Relaxed structures from a DFT study of W on B's site in BN (P63/mmc)

They can include metastable forms and reference structures, such as a clean host or a free molecule. Learned potentials proposed many of the starting structures, and made any amorphous part.

A periodic cell (B47N48W, charge -3), relaxed in HSE06:
96
Lattice="3.7508 -6.4965 6.5286 -7.5016 0 6.5286 -5.001 -8.662 0" pbc="T T T"
B -3.725 -9.377 1.7
N -6.323 -7.98 1.689
N -3.674 -7.986 1.683
B -2.496 -7.244 1.697
N -2.496 -5.774 1.661
N -5.004 -5.69 1.679
B -1.26 -5.057 1.652
B -3.773 -5.042 1.709
N -1.25 -3.61 1.668
B -2.505 -2.884 1.725
B 0 -2.878 1.653
N 0.002 -1.449 1.659
B -1.269 -0.708 1.71
N -3.749 -3.588 1.755
N -2.517 -1.456 1.751
B -3.762 -12.265 4.814
N -5.021 -11.538 4.832
N -2.531 -11.527 4.833
B -7.494 -5.776 4.84
N 1.215 -5.039 4.825
B -7.511 -10.098 4.899
B -5.009 -10.099 4.859
B -2.512 -10.112 4.853
N -8.752 -9.383 4.902
N -6.257 -9.379 4.892
N -3.761 -9.374 4.866
N -1.251 -9.384 4.884
B -8.752 -7.926 4.858
B -6.246 -7.935 4.863
B -3.753 -7.937 4.869
B -1.243 -7.945 4.89
N -7.489 -7.215 4.862
N -4.998 -7.217 4.905
N -2.499 -7.218 4.898
N 0 -7.219 4.881
B -4.998 -5.78 4.869
B -2.502 -5.778 4.886
B 0.001 -5.764 4.852
N -6.243 -5.057 4.87
N -3.75 -5.056 4.898
N -1.263 -5.049 4.866
B -6.248 -3.616 4.852
B -3.752 -3.614 4.892
B -1.258 -3.605 4.867
N -4.996 -2.9 4.875
N -2.507 -2.884 4.903
B -5.013 -1.448 4.867
B -1.251 -12.267 5.078
B 2.496 -5.777 5.077
W -1.252 -13.716 6.756
B -3.754 -13.739 8.224
N -6.252 -12.274 8.167
N -3.756 -12.269 8.169
B -7.497 -11.556 8.183
B -4.991 -11.557 8.162
B -2.483 -11.535 8.221
N -9.977 -10.131 8.246
N -7.49 -10.112 8.172
N -5 -10.104 8.159
B -8.741 -9.39 8.221
B -6.245 -9.387 8.163
B -3.754 -9.373 8.195
N -8.719 -7.948 8.243
N -6.242 -7.942 8.159
N -3.756 -7.931 8.174
N -1.26 -7.935 8.224
B -7.491 -7.221 8.191
B -5.001 -7.212 8.17
B -2.504 -7.214 8.204
N -7.499 -5.776 8.168
N -5.005 -5.773 8.162
N -2.511 -5.776 8.179
B -6.254 -5.051 8.176
B -3.754 -5.056 8.19
B -1.261 -5.057 8.21
N -6.248 -3.612 8.172
N -3.744 -3.618 8.175
B -4.991 -2.897 8.209
N -2.515 -10.077 8.254
B -1.254 -9.377 8.253
B -0.006 -7.218 8.252
N -0.03 -5.778 8.251
N -8.751 -13.715 11.216
B -6.243 -12.269 11.335
N -7.474 -11.532 11.349
N -4.983 -11.547 11.332
B -4.995 -10.11 11.338
N -6.244 -9.389 11.34
N -3.743 -9.4 11.341
B -3.749 -7.949 11.34
N -5.003 -7.252 11.347
N -6.217 -13.703 11.365
B -7.492 -10.117 11.363
B -6.236 -7.945 11.362
N -2.493 -7.254 11.365
B -7.497 -14.439 11.613

A periodic cell (B47N48W, charge +3), relaxed in DD-RSH-CAM:
96
Lattice="3.7508 -6.4965 6.5286 -7.5016 0 6.5286 -5.001 -8.662 0" pbc="T T T"
N -3.746 -3.585 1.547
B -2.491 -2.894 1.544
N -2.52 -1.463 1.543
B -3.709 -9.492 1.618
B -2.39 -7.203 1.62
N -2.493 -5.773 1.608
B -3.686 -4.98 1.599
B -1.222 -5.048 1.587
N -1.248 -3.613 1.574
B 0.009 -2.918 1.587
N 0.001 -1.455 1.605
B -1.282 -0.817 1.591
N -6.386 -8.012 1.759
N -3.617 -8.02 1.781
N -5.009 -5.623 1.771
W -5.013 -7.224 2.584
N -5 -7.218 4.706
B -3.748 -12.275 4.907
N -2.498 -11.552 4.921
N -5.001 -11.549 4.912
B -7.517 -10.113 4.923
B -5 -10.121 4.928
B -2.483 -10.119 4.919
N -8.754 -9.383 4.91
N -6.253 -9.386 4.921
N -3.747 -9.388 4.92
N -1.246 -9.386 4.908
B -6.307 -7.971 4.929
B -3.693 -7.972 4.929
B -8.771 -7.946 4.916
B -1.23 -7.947 4.912
N -7.506 -7.218 4.918
N -2.495 -7.218 4.917
N 0.004 -7.218 4.899
B -7.515 -5.766 4.92
B -2.487 -5.767 4.925
B 0.004 -5.776 4.9
B -5.002 -5.71 4.928
N -1.251 -5.052 4.906
N 1.25 -5.052 4.91
N -6.253 -5.048 4.914
N -3.749 -5.049 4.919
B -6.257 -3.589 4.91
B -3.752 -3.591 4.921
B -1.251 -3.609 4.912
N -5.002 -2.885 4.904
N -2.502 -2.886 4.914
B -5.008 -1.44 4.9
B -3.866 -13.691 8.131
N -6.263 -12.269 8.134
N -3.768 -12.262 8.137
B -7.51 -11.552 8.143
B -5.038 -11.53 8.127
B -2.581 -11.463 8.134
N -9.977 -10.141 8.119
N -7.497 -10.11 8.138
N -5.01 -10.098 8.124
N -2.524 -10.067 8.092
B -8.728 -9.4 8.128
B -6.255 -9.379 8.135
B -3.78 -9.353 8.111
B -1.26 -9.36 8.088
N -8.711 -7.947 8.115
N -6.24 -7.938 8.118
N -3.76 -7.926 8.109
N -1.261 -7.935 8.098
B -7.467 -7.214 8.124
B -5.002 -7.208 8.139
B -2.514 -7.21 8.118
B -0.025 -7.222 8.087
N -7.495 -5.776 8.125
N -5.006 -5.774 8.133
N -2.518 -5.776 8.127
N -0.046 -5.776 8.096
B -6.246 -5.057 8.138
B -3.759 -5.058 8.143
B -1.293 -5.045 8.118
N -6.248 -3.617 8.131
N -3.748 -3.622 8.142
B -4.987 -2.923 8.131
B -7.507 -14.437 11.422
N -8.753 -13.715 11.431
N -6.254 -13.715 11.44
B -8.748 -12.276 11.428
B -6.254 -12.272 11.428
N -7.5 -11.551 11.437
N -5 -11.55 11.431
B -7.494 -10.109 11.424
B -5.002 -10.102 11.42
N -6.249 -9.384 11.419
N -3.752 -9.38 11.424
B -6.247 -7.941 11.418
B -3.753 -7.936 11.418
N -5.001 -7.217 11.427
N -2.502 -7.217 11.429
B -5 -5.775 11.421

A periodic cell (B47N48W, charge +2, atomic moments summing to 1 μB), relaxed in DD-RSH-CAM:
96
Lattice="3.7508 -6.4965 6.5286 -7.5016 0 6.5286 -5.001 -8.662 0" pbc="T T T"
N -3.749 -3.589 1.534
B -2.496 -2.891 1.528
N -2.519 -1.461 1.511
B -3.704 -9.471 1.646
N -6.364 -7.999 1.619
B -2.426 -7.217 1.614
N -2.502 -5.777 1.597
B -1.241 -5.052 1.579
B -3.716 -4.999 1.603
N -1.25 -3.613 1.569
B 0.004 -2.907 1.596
N 0.004 -1.449 1.619
B -1.279 -0.781 1.552
N -3.622 -8.029 1.811
N -5.018 -5.621 1.817
W -5.041 -7.245 2.682
N -5 -7.218 4.816
B -3.747 -12.275 4.901
N -2.498 -11.552 4.909
N -5.001 -11.549 4.914
B -7.515 -10.112 4.916
B -5 -10.119 4.947
B -2.485 -10.117 4.926
N -8.753 -9.383 4.896
N -6.253 -9.386 4.936
N -1.246 -9.386 4.905
B -8.768 -7.945 4.905
B -1.233 -7.946 4.917
N -7.505 -7.217 4.93
N 0.003 -7.218 4.887
B -7.513 -5.766 4.939
B 0.004 -5.775 4.893
N -1.25 -5.051 4.909
N 1.25 -5.052 4.891
B -6.256 -3.591 4.92
B -3.752 -3.594 4.93
B -1.252 -3.608 4.912
N -5.002 -2.884 4.907
N -2.502 -2.885 4.91
B -5.007 -1.44 4.889
N -3.747 -9.388 4.955
B -6.294 -7.964 4.967
B -3.703 -7.966 4.983
N -2.495 -7.218 4.953
B -2.489 -5.767 4.951
B -5.001 -5.721 4.985
N -6.253 -5.048 4.953
N -3.749 -5.048 4.96
B -3.829 -13.706 8.091
N -6.256 -12.27 8.133
B -7.503 -11.554 8.139
B -5.022 -11.537 8.137
N -9.972 -10.148 8.112
N -7.496 -10.111 8.134
N -5.008 -10.099 8.13
N -2.525 -10.059 8.094
B -8.733 -9.399 8.118
B -6.254 -9.382 8.133
B -3.776 -9.353 8.108
B -1.258 -9.362 8.081
N -8.719 -7.948 8.098
N -6.244 -7.939 8.114
N -3.761 -7.923 8.104
N -1.259 -7.933 8.083
B -7.479 -7.216 8.113
B -5.005 -7.208 8.134
B -2.509 -7.21 8.109
B -0.017 -7.219 8.057
N -7.503 -5.776 8.12
N -5.009 -5.772 8.13
N -2.514 -5.775 8.123
N -0.039 -5.775 8.065
B -6.254 -5.055 8.136
B -3.757 -5.058 8.14
B -1.28 -5.048 8.108
N -6.252 -3.616 8.136
N -3.744 -3.623 8.139
B -4.988 -2.922 8.127
N -3.758 -12.262 8.153
B -2.557 -11.466 8.17
B -7.507 -14.437 11.403
N -8.752 -13.715 11.405
N -6.253 -13.716 11.422
B -8.748 -12.276 11.413
B -6.254 -12.272 11.418
N -7.499 -11.551 11.419
N -5 -11.549 11.43
B -7.495 -10.109 11.414
B -5.001 -10.102 11.415
N -6.249 -9.384 11.403
N -3.751 -9.381 11.418
B -6.247 -7.941 11.402
B -3.752 -7.936 11.402
N -5 -7.217 11.401
N -2.501 -7.217 11.409
B -5 -5.774 11.405

A periodic cell (B47N48W, charge +1, atomic moments summing to 1.9 μB), relaxed in DD-RSH-CAM:
96
Lattice="3.7508 -6.4965 6.5286 -7.5016 0 6.5286 -5.001 -8.662 0" pbc="T T T"
N -3.616 -8.018 1.519
B -3.71 -9.437 1.65
N -2.495 -5.775 1.649
N 0.002 -1.449 1.642
B -2.434 -7.227 1.655
B -1.241 -5.053 1.676
B -3.73 -5.005 1.667
N -1.248 -3.611 1.697
B 0.003 -2.895 1.671
B -1.282 -0.764 1.661
N -3.746 -3.584 1.761
B -2.498 -2.888 1.75
N -2.521 -1.461 1.756
B -3.763 -12.264 4.818
N -2.504 -11.545 4.806
N 1.245 -5.052 4.807
N -5.001 -11.549 4.874
B -7.497 -10.108 4.915
B -5.002 -10.103 4.893
B -2.505 -10.092 4.858
N -8.75 -9.385 4.897
N -6.25 -9.384 4.911
N -3.751 -9.381 4.887
N -1.251 -9.383 4.88
B -8.738 -7.945 4.867
B -6.246 -7.94 4.91
B -3.753 -7.936 4.909
B -1.255 -7.938 4.896
N -7.499 -7.219 4.891
N -5 -7.218 4.921
N -2.501 -7.218 4.91
N -0.001 -7.218 4.883
B -7.497 -5.776 4.887
B -5 -5.777 4.92
B -2.504 -5.776 4.917
B -0.014 -5.778 4.864
N -6.251 -5.053 4.907
N -3.751 -5.054 4.927
N -1.252 -5.054 4.901
B -6.249 -3.613 4.896
B -3.748 -3.612 4.925
B -1.253 -3.61 4.902
N -4.999 -2.889 4.911
N -2.499 -2.888 4.925
B -4.989 -1.454 4.878
W -1.242 -13.718 7.015
N -2.63 -14.507 8.035
N -1.254 -12.123 8.037
N -3.759 -12.266 8.15
B -3.813 -13.717 8.17
N -6.255 -12.271 8.186
B -7.499 -11.553 8.187
B -5.009 -11.543 8.177
B -2.528 -11.493 8.174
N -9.973 -10.14 8.24
N -7.49 -10.113 8.195
N -5.003 -10.102 8.188
B -8.73 -9.396 8.224
B -6.246 -9.383 8.189
B -3.765 -9.364 8.216
N -8.708 -7.95 8.243
N -6.238 -7.941 8.195
N -3.757 -7.929 8.203
N -1.262 -7.934 8.248
B -7.476 -7.219 8.213
B -5 -7.213 8.187
B -2.509 -7.215 8.213
N -7.496 -5.776 8.198
N -5.004 -5.773 8.192
N -2.514 -5.775 8.208
N -0.041 -5.776 8.248
B -6.252 -5.053 8.187
B -3.756 -5.057 8.182
B -1.274 -5.05 8.212
N -6.248 -3.614 8.192
N -3.744 -3.621 8.2
B -4.989 -2.909 8.208
N -2.519 -10.07 8.255
B -1.256 -9.369 8.265
B -0.016 -7.221 8.261
B -7.463 -14.46 11.289
N -8.752 -13.715 11.345
N -6.246 -13.715 11.341
B -6.241 -12.266 11.344
B -8.753 -12.227 11.283
N -7.499 -11.546 11.334
N -5.003 -7.223 11.337
N -2.498 -7.223 11.348
B -5.04 -5.797 11.284
N -5 -11.549 11.39
B -7.502 -10.094 11.383
B -5.001 -10.106 11.395
N -6.252 -9.384 11.4
N -3.751 -9.385 11.398
B -3.751 -7.953 11.351
B -6.262 -7.946 11.384

A periodic cell (B47N48W, atomic moments summing to 1 μB), relaxed in DD-RSH-CAM:
96
Lattice="3.7508 -6.4965 6.5286 -7.5016 0 6.5286 -5.001 -8.662 0" pbc="T T T"
N -3.617 -8.043 1.41
B -3.709 -9.443 1.6
B -2.455 -7.241 1.59
N -2.508 -5.782 1.603
B -3.75 -5.009 1.601
N 0.002 -1.454 1.62
B -1.279 -0.746 1.646
B -1.256 -5.059 1.661
N -3.749 -3.584 1.742
N -1.253 -3.615 1.691
B -2.501 -2.886 1.743
B -0.002 -2.895 1.665
N -2.519 -1.458 1.761
B -3.765 -12.271 4.85
N -2.506 -11.545 4.799
N -5.008 -11.546 4.874
B -7.502 -10.109 4.903
B -5.005 -10.104 4.882
B -2.505 -10.098 4.852
N -8.753 -9.385 4.886
N -6.254 -9.385 4.899
N -3.754 -9.383 4.88
N -1.251 -9.383 4.879
B -8.741 -7.944 4.851
B -6.248 -7.942 4.892
B -3.753 -7.939 4.897
B -1.25 -7.937 4.91
N -7.499 -7.22 4.881
N -5.001 -7.22 4.906
N -2.502 -7.219 4.908
N 0 -7.217 4.934
B -7.499 -5.778 4.874
B -5.002 -5.78 4.904
B -2.504 -5.776 4.912
B -0.003 -5.771 4.921
N -6.252 -5.056 4.894
N -3.754 -5.056 4.914
N -1.256 -5.053 4.913
N 1.238 -5.043 4.908
B -6.252 -3.615 4.887
B -3.753 -3.613 4.914
B -1.256 -3.611 4.904
N -5.003 -2.891 4.903
N -2.504 -2.889 4.918
B -4.999 -1.451 4.87
W -1.247 -13.716 6.886
N -1.274 -12.102 7.924
N -2.619 -14.499 8.035
N -3.759 -12.26 8.129
B -2.53 -11.481 8.124
B -3.795 -13.721 8.155
N -6.254 -12.269 8.186
B -7.497 -11.552 8.19
B -5.005 -11.543 8.173
N -9.97 -10.149 8.232
N -7.49 -10.112 8.197
N -5.004 -10.098 8.194
B -8.734 -9.397 8.215
B -6.247 -9.381 8.198
B -3.767 -9.355 8.228
N -8.714 -7.951 8.224
N -6.241 -7.939 8.208
N -3.76 -7.921 8.218
B -7.482 -7.219 8.215
B -5.004 -7.207 8.204
B -2.507 -7.212 8.225
N -7.504 -5.777 8.199
N -5.008 -5.77 8.19
N -2.513 -5.773 8.209
B -6.258 -5.054 8.197
B -3.757 -5.058 8.19
B -1.269 -5.049 8.216
N -6.251 -3.616 8.195
N -3.742 -3.623 8.198
B -4.989 -2.914 8.211
N -2.524 -10.057 8.255
B -1.257 -9.366 8.26
N -1.261 -7.93 8.255
B -0.011 -7.217 8.265
N -0.037 -5.774 8.255
N -8.738 -13.706 11.239
B -7.47 -14.45 11.268
N -6.24 -13.712 11.313
B -6.24 -12.265 11.322
B -8.748 -12.237 11.262
N -7.492 -11.541 11.308
N -2.5 -7.225 11.343
N -4.998 -11.55 11.38
B -7.5 -10.095 11.382
B -5.002 -10.107 11.401
N -6.251 -9.384 11.418
N -3.751 -9.39 11.402
B -3.759 -7.952 11.386
B -6.249 -7.94 11.446
N -4.998 -7.233 11.44
B -5.001 -5.774 11.533

A periodic cell (B47N48W, charge -1), relaxed in DD-RSH-CAM:
96
Lattice="3.7508 -6.4965 6.5286 -7.5016 0 6.5286 -5.001 -8.662 0" pbc="T T T"
N -3.607 -8.023 1.357
B -3.708 -9.415 1.561
B -2.453 -7.24 1.564
N -2.497 -5.775 1.587
B -3.747 -5.008 1.579
N 0.002 -1.448 1.582
B -1.286 -0.748 1.575
B -1.252 -5.056 1.664
N -1.248 -3.611 1.701
B 0.002 -2.885 1.66
N -3.747 -3.584 1.774
B -2.501 -2.887 1.764
N -2.52 -1.46 1.769
B -3.766 -12.262 4.845
N -2.52 -11.54 4.847
N 1.232 -5.041 4.848
N -5.014 -11.541 4.873
B -7.507 -10.102 4.921
B -5.007 -10.1 4.891
B -2.505 -10.107 4.886
N -8.754 -9.383 4.922
N -6.255 -9.38 4.913
N -3.755 -9.38 4.895
N -1.25 -9.385 4.914
B -8.752 -7.934 4.892
B -6.249 -7.938 4.905
B -3.75 -7.94 4.905
B -1.247 -7.943 4.917
N -7.496 -7.217 4.898
N -4.999 -7.219 4.913
N -2.5 -7.219 4.917
N 0 -7.218 4.917
B -7.494 -5.776 4.887
B -4.997 -5.778 4.913
B -2.5 -5.776 4.917
B -0.001 -5.771 4.893
N -6.244 -5.057 4.907
N -3.749 -5.054 4.924
N -1.255 -5.051 4.907
B -6.247 -3.616 4.901
B -3.752 -3.611 4.926
B -1.257 -3.607 4.902
N -4.999 -2.893 4.923
N -2.505 -2.885 4.928
B -5.006 -1.447 4.908
W -1.248 -13.716 6.759
N -2.648 -14.521 7.867
N -1.251 -12.1 7.869
B -3.797 -13.733 8.084
N -3.755 -12.269 8.093
B -2.508 -11.499 8.087
N -6.252 -12.272 8.202
B -7.497 -11.555 8.212
B -4.998 -11.552 8.175
N -9.972 -10.138 8.237
N -7.488 -10.114 8.217
N -5.001 -10.104 8.207
B -8.733 -9.395 8.23
B -6.245 -9.386 8.217
B -3.76 -9.367 8.244
N -8.71 -7.95 8.241
N -6.239 -7.942 8.221
N -3.758 -7.929 8.236
B -7.481 -7.221 8.23
B -5 -7.212 8.219
B -2.509 -7.212 8.25
N -7.498 -5.776 8.207
N -5.005 -5.773 8.197
N -2.513 -5.775 8.218
B -6.253 -5.052 8.206
B -3.755 -5.056 8.211
B -1.27 -5.053 8.236
N -6.248 -3.613 8.2
N -3.743 -3.62 8.203
B -4.988 -2.905 8.223
N -2.518 -10.07 8.265
B -1.256 -9.37 8.285
N -1.263 -7.932 8.283
B -0.014 -7.22 8.28
N -0.039 -5.778 8.257
N -8.753 -13.716 11.114
B -7.506 -14.434 11.434
N -6.233 -13.703 11.384
B -8.752 -12.275 11.417
B -6.237 -12.265 11.378
N -7.482 -11.542 11.381
N -4.988 -11.547 11.396
B -7.497 -10.11 11.423
B -4.998 -10.108 11.411
N -6.247 -9.386 11.43
N -3.746 -9.396 11.409
B -3.749 -7.956 11.389
B -6.246 -7.943 11.427
N -4.998 -7.239 11.386
N -2.502 -7.24 11.394
B -4.999 -5.773 11.416

A periodic cell (B47N48W, charge -2, atomic moments summing to 0.8 μB), relaxed in DD-RSH-CAM:
96
Lattice="3.7508 -6.4965 6.5286 -7.5016 0 6.5286 -5.001 -8.662 0" pbc="T T T"
B -3.757 -5.013 1.615
B -1.286 -0.737 1.613
B -3.723 -9.387 1.736
N -3.67 -7.988 1.749
B -2.485 -7.242 1.735
N -2.497 -5.773 1.66
B -1.256 -5.058 1.676
N -1.25 -3.611 1.693
B 0.001 -2.882 1.676
N 0 -1.45 1.658
N -3.749 -3.579 1.772
B -2.504 -2.884 1.759
N -2.525 -1.46 1.767
B -3.765 -12.263 4.841
N -2.526 -11.537 4.845
N 1.226 -5.038 4.845
N -5.02 -11.538 4.855
B -7.51 -10.099 4.897
B -5.009 -10.099 4.87
B -2.509 -10.115 4.873
N -8.756 -9.381 4.899
N -6.258 -9.378 4.891
N -3.759 -9.379 4.877
N -1.252 -9.384 4.907
B -8.752 -7.93 4.872
B -6.249 -7.935 4.881
B -3.752 -7.94 4.875
B -1.246 -7.943 4.907
N -7.495 -7.215 4.879
N -5 -7.218 4.899
N -2.501 -7.217 4.9
N -0.002 -7.217 4.91
B -7.495 -5.775 4.868
B -4.998 -5.78 4.889
B -2.5 -5.776 4.893
B 0.005 -5.764 4.878
N -6.245 -5.057 4.887
N -3.751 -5.054 4.902
N -1.259 -5.048 4.883
B -6.249 -3.616 4.883
B -3.753 -3.612 4.903
B -1.258 -3.605 4.88
N -5 -2.895 4.903
N -2.508 -2.883 4.906
B -5.01 -1.448 4.888
W -1.145 -13.774 6.751
N -2.622 -14.527 7.886
N -1.233 -12.118 7.885
B -3.771 -13.74 8.048
N -3.75 -12.271 8.055
B -4.989 -11.557 8.141
B -2.489 -11.518 8.051
N -6.25 -12.273 8.175
B -7.496 -11.555 8.197
N -7.49 -10.112 8.204
N -4.999 -10.106 8.177
N -2.515 -10.076 8.225
B -6.244 -9.388 8.196
B -3.755 -9.371 8.208
N -6.242 -7.943 8.198
N -3.759 -7.93 8.209
N -1.266 -7.931 8.248
B -7.488 -7.221 8.223
B -5.002 -7.212 8.2
B -2.51 -7.212 8.22
N -7.497 -5.777 8.202
N -5.004 -5.773 8.184
N -2.512 -5.773 8.193
N -0.032 -5.777 8.218
B -6.252 -5.052 8.203
B -3.755 -5.054 8.2
B -1.263 -5.055 8.205
N -6.248 -3.614 8.202
N -3.745 -3.617 8.188
B -4.991 -2.899 8.226
N -9.978 -10.132 8.266
B -8.739 -9.392 8.25
B -1.257 -9.371 8.257
N -8.717 -7.948 8.268
B -0.014 -7.218 8.253
N -8.744 -13.72 11.116
B -7.505 -14.434 11.424
N -6.228 -13.7 11.367
B -6.243 -12.261 11.378
N -7.483 -11.539 11.405
N -4.988 -11.546 11.383
B -7.498 -10.115 11.422
B -4.999 -10.107 11.4
N -6.247 -9.387 11.416
N -3.747 -9.397 11.396
B -3.756 -7.953 11.39
B -6.242 -7.94 11.425
N -5.002 -7.241 11.41
N -2.502 -7.247 11.378
B -8.764 -12.297 11.514
B -4.985 -5.752 11.513

A periodic cell (B47N48W, charge -3), relaxed in DD-RSH-CAM:
96
Lattice="3.7508 -6.4965 6.5286 -7.5016 0 6.5286 -5.001 -8.662 0" pbc="T T T"
B -3.722 -9.376 1.695
N -6.328 -7.984 1.681
N -3.67 -7.988 1.675
B -2.495 -7.247 1.691
N -2.497 -5.775 1.658
N -5.003 -5.684 1.673
B -1.262 -5.058 1.653
B -3.774 -5.039 1.701
N -3.748 -3.586 1.74
N -1.25 -3.61 1.668
B -2.505 -2.884 1.714
B -0.001 -2.876 1.654
N -2.519 -1.458 1.738
N 0.003 -1.448 1.659
B -1.272 -0.708 1.703
B -3.763 -12.264 4.82
N -5.021 -11.538 4.838
N -2.533 -11.526 4.834
B -7.493 -5.776 4.845
N 1.214 -5.038 4.828
B -7.51 -10.099 4.891
B -5.009 -10.099 4.858
B -2.512 -10.111 4.851
N -8.751 -9.384 4.894
N -6.257 -9.379 4.887
N -3.762 -9.374 4.863
N -1.251 -9.383 4.878
B -8.751 -7.927 4.858
B -6.246 -7.935 4.859
B -3.753 -7.937 4.86
B -1.244 -7.945 4.881
N -7.488 -7.215 4.865
N -4.998 -7.217 4.9
N -2.5 -7.218 4.886
N -0.001 -7.219 4.876
B -4.998 -5.781 4.863
B -2.502 -5.778 4.876
B 0 -5.764 4.852
N -6.243 -5.057 4.871
N -3.75 -5.056 4.89
N -1.264 -5.048 4.863
B -6.248 -3.617 4.854
B -3.752 -3.614 4.885
B -1.258 -3.605 4.864
N -4.996 -2.9 4.872
N -2.507 -2.885 4.894
B -5.012 -1.449 4.864
B -1.251 -12.265 5.074
B 2.495 -5.778 5.074
W -1.263 -13.707 6.751
B -3.754 -13.742 8.22
N -6.251 -12.273 8.175
N -3.754 -12.269 8.174
B -7.496 -11.556 8.19
B -4.989 -11.558 8.171
B -2.481 -11.533 8.218
N -9.976 -10.133 8.242
N -7.489 -10.113 8.181
N -5 -10.105 8.172
N -2.515 -10.075 8.249
B -8.74 -9.391 8.221
B -6.244 -9.387 8.176
B -3.754 -9.372 8.201
B -1.254 -9.376 8.243
N -8.716 -7.949 8.239
N -6.241 -7.942 8.172
N -3.757 -7.93 8.181
N -1.261 -7.934 8.218
B -7.49 -7.221 8.197
B -5.001 -7.212 8.181
B -2.506 -7.213 8.205
B -0.008 -7.218 8.243
N -7.499 -5.776 8.175
N -5.005 -5.773 8.169
N -2.512 -5.775 8.181
N -0.033 -5.778 8.245
B -6.254 -5.05 8.183
B -3.754 -5.055 8.198
B -1.262 -5.057 8.211
N -6.249 -3.612 8.177
N -3.744 -3.618 8.179
B -4.991 -2.898 8.211
N -8.75 -13.716 11.223
B -6.241 -12.268 11.344
N -4.983 -11.547 11.346
B -3.748 -7.951 11.349
N -6.215 -13.702 11.366
N -7.473 -11.531 11.354
B -7.491 -10.117 11.368
B -4.995 -10.11 11.352
N -6.243 -9.389 11.352
N -3.743 -9.401 11.353
B -6.237 -7.945 11.368
N -5.002 -7.254 11.354
N -2.493 -7.256 11.367
B -7.493 -14.44 11.609

A periodic cell (B47N48W, charge -3, atomic moments summing to 1.7 μB), relaxed in DD-RSH-CAM:
96
Lattice="3.7508 -6.4965 6.5286 -7.5016 0 6.5286 -5.001 -8.662 0" pbc="T T T"
B -0.001 -2.874 1.647
N -0.001 -1.448 1.628
B -1.276 -0.719 1.566
B -3.723 -9.371 1.693
B -1.261 -5.056 1.694
N -1.251 -3.609 1.677
B -2.506 -2.883 1.719
N -2.52 -1.457 1.711
B -2.487 -7.252 1.8
N -2.496 -5.774 1.766
B -3.778 -5.035 1.817
N -3.748 -3.584 1.755
N -3.661 -7.992 1.861
N -5.007 -5.682 1.875
B -3.759 -12.258 4.839
N -2.537 -11.524 4.8
B -2.516 -10.112 4.837
B -8.76 -7.928 4.847
B -7.498 -5.777 4.845
B -5.017 -1.452 4.846
N -5.022 -11.541 4.852
B -7.515 -10.1 4.88
B -5.011 -10.1 4.855
N -8.756 -9.386 4.877
N -6.261 -9.38 4.875
N -3.766 -9.375 4.86
N -1.252 -9.384 4.881
B -6.251 -7.936 4.861
B -3.757 -7.938 4.854
B -1.245 -7.947 4.899
N -7.494 -7.217 4.853
N -5.003 -7.219 4.896
N -2.5 -7.22 4.901
N 0.002 -7.218 4.912
B -5.001 -5.782 4.859
B -2.5 -5.78 4.899
B 0.009 -5.766 4.901
N -6.248 -5.059 4.879
N -3.749 -5.059 4.902
N -1.257 -5.051 4.901
N 1.233 -5.041 4.876
B -6.251 -3.62 4.861
B -3.755 -3.618 4.89
B -1.259 -3.607 4.884
N -4.999 -2.904 4.868
N -2.509 -2.887 4.897
B -1.27 -12.279 5.07
W -1.103 -13.624 6.84
N -2.625 -14.504 7.866
B -3.772 -13.739 8.089
N -6.254 -12.275 8.166
N -3.76 -12.272 8.152
B -7.496 -11.555 8.174
B -4.99 -11.56 8.16
B -2.479 -11.54 8.227
N -9.976 -10.132 8.182
N -7.489 -10.112 8.164
N -5 -10.105 8.156
N -2.517 -10.078 8.198
B -8.741 -9.391 8.198
B -6.244 -9.388 8.162
B -3.753 -9.373 8.165
B -1.256 -9.38 8.23
N -8.709 -7.948 8.244
N -6.237 -7.942 8.161
N -3.757 -7.93 8.164
N -1.262 -7.937 8.206
B -7.486 -7.221 8.198
B -4.998 -7.21 8.166
B -2.505 -7.216 8.197
B -0.011 -7.22 8.221
N -7.498 -5.775 8.191
N -5.007 -5.771 8.166
N -2.514 -5.777 8.186
N -0.038 -5.782 8.222
B -3.754 -5.055 8.188
B -1.266 -5.057 8.211
B -6.255 -5.047 8.18
N -6.248 -3.61 8.169
N -3.743 -3.619 8.162
B -4.989 -2.896 8.178
N -8.754 -13.715 11.203
B -6.247 -12.271 11.348
N -2.495 -7.261 11.336
N -6.226 -13.704 11.366
N -7.478 -11.534 11.365
N -4.988 -11.548 11.354
B -7.493 -10.119 11.386
B -4.997 -10.111 11.372
N -6.244 -9.384 11.386
N -3.747 -9.401 11.371
B -3.742 -7.952 11.37
B -6.235 -7.939 11.416
N -4.997 -7.238 11.403
B -4.974 -5.759 11.496
B -7.519 -14.448 11.608
